Relaxed structures: NbReS4

Sheets with different numbers of (100) layers were taken from layered NbReS4, stacked as in the bulk. Indices refer to the conventional cell of the ordered crystal (P-1). Each sheet stands free in vacuum, and its atoms and in-plane lattice relaxed.

A sheet of NbReS4 (P-1), 1 layer, relaxed in r2SCAN+D3(BJ):
12
Lattice="6.5556 -0.0229 0 -3.2548 5.6869 0 0 0 16.4905" pbc="T T F"
S -0.032 3.776 6.485
S 4.967 0.991 6.703
S 3.354 3.809 6.703
S 1.629 0.951 6.994
Re -0.129 2.183 8.245
Re -1.454 4.499 8.245
Nb 1.435 4.615 8.187
Nb 3.538 2.044 8.303
S 0.043 0.044 9.496
S 1.618 2.85 9.788
S 0.006 5.667 9.788
S -1.551 2.906 10.005

A sheet of NbReS4 (P-1), 1 layer, relaxed in rVV10:
12
Lattice="6.6266 -0.0274 0 -3.2938 5.7551 0 0 0 16.4905" pbc="T T F"
S -0.035 3.819 6.463
S 5.016 0.993 6.677
S 3.38 3.85 6.677
S 1.643 0.96 6.965
Re -0.128 2.202 8.245
Re -1.477 4.558 8.245
Nb 1.45 4.669 8.194
Nb 3.572 2.063 8.297
S 0.046 0.045 9.526
S 1.642 2.882 9.814
S 0.006 5.74 9.814
S -1.57 2.941 10.028

A sheet of NbReS4 (P-1), 2 layers, relaxed in r2SCAN+D3(BJ):
24
Lattice="6.5549 -0.0199 0 -3.2519 5.686 0 0 0 22.5663" pbc="T T F"
S -0.069 3.768 6.473
S 4.926 0.987 6.666
S 3.317 3.811 6.674
S 1.58 0.943 6.966
Re -0.182 2.164 8.22
Re -1.499 4.495 8.224
Nb 1.405 4.618 8.169
Nb 3.495 2.035 8.271
S 0.004 0.039 9.483
S 1.58 2.84 9.745
S -0.034 5.671 9.752
S -1.6 2.899 9.97
S 1.693 4.778 12.596
S 0.126 2.005 12.815
S -1.487 4.837 12.821
S 3.34 1.952 13.083
Re 1.591 3.182 14.343
Re 0.275 5.513 14.346
Nb 3.153 5.622 14.295
Nb -1.313 3.059 14.397
S 1.764 1.048 15.6
S 4.973 0.984 15.9
S 3.33 3.847 15.893
S 0.161 3.909 16.093

A sheet of NbReS4 (P-1), 2 layers, relaxed in rVV10:
24
Lattice="6.6373 -0.0218 0 -3.2942 5.7565 0 0 0 22.5663" pbc="T T F"
S -0.07 3.817 6.445
S 4.992 0.993 6.635
S 3.354 3.858 6.637
S 1.602 0.954 6.929
Re -0.172 2.188 8.215
Re -1.524 4.556 8.215
Nb 1.428 4.675 8.167
Nb 3.537 2.06 8.253
S 0.008 0.041 9.502
S 3.263 -0.01 9.764
S 1.611 2.874 9.763
S -1.62 2.931 9.983
S 1.712 4.84 12.583
S 0.123 2.025 12.802
S -1.519 4.897 12.803
S 3.378 1.974 13.064
Nb 3.191 5.689 14.314
Nb -1.337 3.096 14.4
Re 1.615 3.215 14.351
Re 0.264 5.583 14.352
S 1.783 1.061 15.637
S 5.031 1 15.931
S 3.375 3.891 15.93
S 0.161 3.954 16.122
